Crystal record: V3AgZn8 (P4/mmm)

V3AgZn8 was modelled from V3PtZn8 (P4/mmm; itself made from VZn3 by substitution) by replacing Pt by Ag.

How was it computed?
The geometry is from PBE (our DFT code, 420 eV cutoff) under symmetry constraints. Single-point runs followed with r2SCAN (GPAW) and LDA (VASP). Values from the machine-learned potential MACE-MPA-0 follow a separate relaxation.

Computing times, on virtual CPUs of a shared Intel Xeon (Granite Rapids) server
Method | k-points | One run
PBE (our DFT code) | 9×9×3 | 2.1 min on 2 CPUs
LDA (VASP) | 9×9×3 | not given
r2SCAN (GPAW) | 9×9×3 | not given
MACE-MPA-0 | n/a | under 1 s on 1 CPU
One run is the wall time to compute the 12-atom cell from scratch, at fixed geometry with those k-points, plus any analysis of its bands, orbitals and charges, which differs between methods.

The density of states is a broadened average over interpolated bands, and can be 20% or more from the value at the Fermi level itself. Bulk V3AgZn8 was computed with parallel spins. At its relaxed geometry under PBE, the lower of two antiparallel starts ends within 15 meV per magnetic atom, so the true order is left open.

Where are the atoms?
The crystal is tetragonal (P4/mmm). Its primitive cell in POSCAR format:
V3AgZn8
1.0
3.8771 0 0
0 3.8771 0
0 0 11.5823
V Zn Ag
3 8 1
Direct
0 0 0.6635
0 0 0
0 0 0.3365
0 0.5 0.8285
0.5 0.5 0.6642
0.5 0 0.8285
0 0.5 0.1715
0.5 0 0.1715
0 0.5 0.5
0.5 0.5 0.3358
0.5 0 0.5
0.5 0.5 0

What does the calculation predict?
Property | Method and value
Formation energy (eV/atom) | MACE-MPA-0 gives 0.035
Spin moment per atom (μB) | r2SCAN gives 0.36, LDA gives 0.09
Volume per atom (Å³) | MACE-MPA-0 gives 14.51
Bulk modulus (GPa) | MACE-MPA-0 gives 115
Density of states within 0.4 eV of E_F (states/eV per atom) | r2SCAN gives 0.45, LDA gives 0.64

What is known of its stability?
At 0 K, MACE-MPA-0 finds no imaginary vibration in a supercell of 48 atoms.